Hf2Rh (I4/mmm)

This crystal was modelled from Ti2Rh (I4/mmm) by replacing Ti by Hf.

Method
Structure relaxed by r2SCAN in the program VASP. Also run on that structure: the hybrid HSE06 (VASP) and RPA@r2SCAN (VASP). Relaxed separately: the machine-learned potential SevenNet-0.

Computing times, on virtual CPUs of a shared Intel Xeon server
Method | k-points | One run
r2SCAN (VASP) | 13×13×13 | not given
r2SCAN (GPAW) | 13×13×13 | 2.4 min on 8 CPUs
rSCAN (VASP) | 13×13×13 | not given
HSE06 (VASP) | 10×10×10 | not given
RPA@r2SCAN (VASP) | n/a | not given
SevenNet-0 | n/a | under 1 s on 1 CPU
PBEsol+DMFT (w2dynamics) | 16×16×16 | not given
One run is the wall time to compute the 3-atom cell from scratch, at fixed geometry with those k-points, plus any analysis of its bands, orbitals and charges, which differs between methods. HSE06 (VASP) takes its exact exchange from every second k-point along each axis. The RPA's time for a cell covers about twenty starts of its program, on the primitive cell and several k-meshes, which count as one run. DMFT's k-points and times are for primitive cells, which can have fewer atoms, and one run covers its bands and all the iterations of its loop.

The RPA's numerical error is about 5 meV per atom in a crystal with a clear gap and 15 in one without, or at times three times that, so it doesn't resolve smaller differences. The Fermi velocity is from interpolated bands, which at times puts it 10 to 20% too low. HSE06 tends to make a metal's bands too wide and its moments too large, so a GGA is often nearer to measurement. The density of states is a broadened average over interpolated bands, and can be 20% or more from the value at the Fermi level itself.

Structure
The crystal is tetragonal (I4/mmm). Its primitive cell in extended XYZ format, in Å:
3
Lattice="0 -3.2379 0 -3.2379 0 0 1.6189 -1.6189 -5.2843" pbc="T T T"
Hf -1.619 -1.619 -1.645
Hf 0 -3.238 -3.64
Rh 0 0 0

Stability
At 0 K, SevenNet-0 finds no imaginary vibration in a supercell of 12 atoms.

Properties
Property | Method and value
Formation energy (eV/atom) | r2SCAN gives −0.664, RPA@r2SCAN gives −0.605, SevenNet-0 gives −0.635
Volume per atom (Å³) | r2SCAN gives 18.47, SevenNet-0 gives 18.92
Bulk modulus (GPa) | SevenNet-0 gives 157
Density of states at E_F (states/eV per atom) | r2SCAN gives 0.68, HSE06 gives 0.46
Mean Fermi velocity (10⁵ m/s) | r2SCAN gives 3.9, HSE06 gives 6.0

It has no band gap in r2SCAN, and the states at the Fermi level are mainly Hf d and Rh d. It has none in HSE06 either. Dynamical mean-field theory (PBEsol+DMFT in w2dynamics; U = 4.5 eV and J = 0.67 eV on Rh d) describes the paramagnet at 600 K. Such results depend on U and J. The paramagnet is a Fermi liquid. It has a mass enhancement of 1.0 and no large unscreened d moment.